Computed properties of Hg2SiGeO6 (R-3)

This crystal was modelled from ZnGeO3 (R3c) by replacing Zn by Hg, then replacing 50% of the Ge by Si in an ordered pattern.

How was it computed?
VASP relaxed the cell in HSE06, with PBE PAW potentials (O, Si, Ge_d, Hg), a 520 eV cutoff, Gaussian smearing of 0.02 eV, 25% exact exchange screened at 0.2 1/Å, and energies, forces and stresses corrected to twice the k-points along each axis by r2SCAN's change. A copy was also relaxed with r2SCAN (VASP).

Computing times, on virtual CPUs of a shared Intel Xeon server
Method | k-points | One run
HSE06 (VASP) | 3×3×3 | not given
r2SCAN (VASP) | 6×6×6 | not given
TM (VASP) | 6×6×6 | not given
SCAN (GPAW) | 6×6×6 | 6 min on 4 CPUs
M08-HX (VASP) | 3×3×3 | not given
One run is the wall time to compute the 10-atom cell from scratch, at fixed geometry with those k-points, plus any analysis of its bands, orbitals and charges, which differs between methods. Semilocal runs correct the energies, forces and stresses of HSE06 (VASP) for a coarse k-mesh, and a single run's time leaves them out.

Spin-orbit coupling is left out of the properties listed below, though the crystal holds Hg. Optical values are for the mean permittivity over polarisations, from direct transitions, broadened by 0.1 eV or more, and lack excitons, local fields and phonons. They have a k-mesh of their own (14×14×14), which can leave them a few per cent off. For HSE06 they come from its own bands, often on a coarser mesh. The onset of absorption is not the band gap. In tests on known crystals, it was typically 23% too low in PBEsol and 8% too low in r2SCAN, but 9% too high with the hybrid HSE06. The HSE06 k-mesh is coarse, which can put its gap about 0.05 eV off.

Where are the atoms?
The crystal is trigonal (R-3). Its primitive cell in POSCAR format:
Hg2SiGeO6
1.0
2.5989 1.5005 4.2957
-2.5989 1.5005 4.2957
0 -3.0009 4.2957
O Hg Si Ge
6 2 1 1
Direct
0.0197 0.4649 0.6043
0.4649 0.6043 0.0197
0.6043 0.0197 0.4649
0.0903 0.9509 0.5355
0.5355 0.0903 0.9509
0.9509 0.5355 0.0903
0.0276 0.0276 0.0276
0.5275 0.5275 0.5275
0.7776 0.7776 0.7776
0.2776 0.2776 0.2776

What does the calculation predict?
Property | Method and value
Band gap (eV) | HSE06 gives 2.37, r2SCAN gives 1.19
Formation energy (eV/atom) | HSE06 gives −1.246, r2SCAN gives −1.375
Volume per atom (Å³) | HSE06 gives 10.05, r2SCAN gives 10.15
Onset of strong absorption (10 per μm), in eV | HSE06 gives 4.54, r2SCAN gives 3.47

In HSE06 the gap is direct; the valence edge is mainly O p; the conduction edge is mainly Hg s and O s. M08-HX typically makes a semiconductor's gap 2.1 eV too wide. The hybrid M08-HX in the program VASP disagrees on the band gap, giving 6.01 eV. PBEsol in the program VASP disagrees on the band gap, giving 0.59 eV.

What is known of its stability?
At 0 K, PBEsol in the program VASP finds no imaginary vibration at the zone centre.